Relaxed structures: NiPt3Si4

Biaxial strain was applied to NiPt3Si4 in the (100) plane. Positive strain is tensile. Indices refer to the conventional cell of the ordered crystal (Pm). The atoms and the rest of the lattice relaxed, so that the only stress is the imposed one.

NiPt3Si4 (Pm), +1% biaxial strain in the (100) plane, relaxed in PBE (VASP):
{"group": "Pm", "cell": {"a": 5.455, "b": 3.605, "c": 6.007, "beta": 90.18}, "sites": [["Ni", "1a", 0.4998, 0, 0.6988], ["Pt", "1a", 0.9988, 0, 0.7999], ["Pt", "1b", 0.499, 0.5, 0.3164], ["Pt", "1b", 0.9964, 0.5, 0.192], ["Si", "1a", 0.3322, 0, 0.0708], ["Si", "1a", 0.8128, 0, 0.4232], ["Si", "1b", 0.1912, 0.5, 0.5927], ["Si", "1b", 0.6696, 0.5, 0.9061]]}

NiPt3Si4 (Pm), +2% biaxial strain in the (100) plane, relaxed in PBE (VASP):
{"group": "Pm", "cell": {"a": 5.411, "b": 3.641, "c": 6.067, "beta": 90.15}, "sites": [["Ni", "1a", 0.5, 0, 0.7004], ["Pt", "1a", 0.9991, 0, 0.7982], ["Pt", "1b", 0.4982, 0.5, 0.315], ["Pt", "1b", 0.9959, 0.5, 0.1918], ["Si", "1a", 0.3307, 0, 0.0717], ["Si", "1a", 0.812, 0, 0.4224], ["Si", "1b", 0.1938, 0.5, 0.5945], ["Si", "1b", 0.6704, 0.5, 0.9059]]}

NiPt3Si4 (Pm), +3% biaxial strain in the (100) plane, relaxed in PBE (VASP):
{"group": "Pm", "cell": {"a": 5.366, "b": 3.676, "c": 6.126, "beta": 90.1}, "sites": [["Ni", "1a", 0.5001, 0, 0.7029], ["Pt", "1a", 0.9992, 0, 0.7957], ["Pt", "1b", 0.4975, 0.5, 0.3131], ["Pt", "1b", 0.9954, 0.5, 0.1915], ["Si", "1a", 0.3284, 0, 0.0727], ["Si", "1a", 0.8107, 0, 0.4214], ["Si", "1b", 0.1977, 0.5, 0.5969], ["Si", "1b", 0.6711, 0.5, 0.9058]]}

NiPt3Si4 (Pm), +3% biaxial strain in the (100) plane, other dimensions held, relaxed in PBE (VASP):
{"group": "Pm", "cell": {"a": 5.5, "b": 3.676, "c": 6.126, "beta": 90.21}, "sites": [["Ni", "1a", 0.5038, 0, 0.7034], ["Pt", "1a", 0.0028, 0, 0.7956], ["Pt", "1b", 0.4949, 0.5, 0.3136], ["Pt", "1b", 0.9924, 0.5, 0.1931], ["Si", "1a", 0.3281, 0, 0.0722], ["Si", "1a", 0.8093, 0, 0.4219], ["Si", "1b", 0.1945, 0.5, 0.5934], ["Si", "1b", 0.6743, 0.5, 0.9067]]}
